Relaxed structures: Ni2In

In Ni2In, every In atom was replaced by Si or Sn. Each began in the structure of Ni2In, and the atoms and the lattice relaxed within its symmetry.

Ni2In (P63/mmc), unstable to distortion according to a learned potential, relaxed in LAK (VASP):
{"group": "P6_3/mmc", "cell": {"a": 4.348, "c": 5.305}, "sites": [["In", "2c", "1/3", "2/3", 0.25], ["Ni", "2a", 0, 0, 0], ["Ni", "2d", "1/3", "2/3", 0.75]]}

Ni2Si (P63/mmc), unstable to distortion according to a learned potential, relaxed in LAK (VASP):
{"group": "P6_3/mmc", "cell": {"a": 3.916, "c": 4.985}, "sites": [["Ni", "2a", 0, 0, 0], ["Ni", "2d", "1/3", "2/3", 0.75], ["Si", "2c", "1/3", "2/3", 0.25]]}

Ni2Sn (P63/mmc), relaxed in LAK (VASP):
{"group": "P6_3/mmc", "cell": {"a": 4.309, "c": 5.326}, "sites": [["Ni", "2a", 0, 0, 0], ["Ni", "2d", "1/3", "2/3", 0.75], ["Sn", "2c", "1/3", "2/3", 0.25]]}
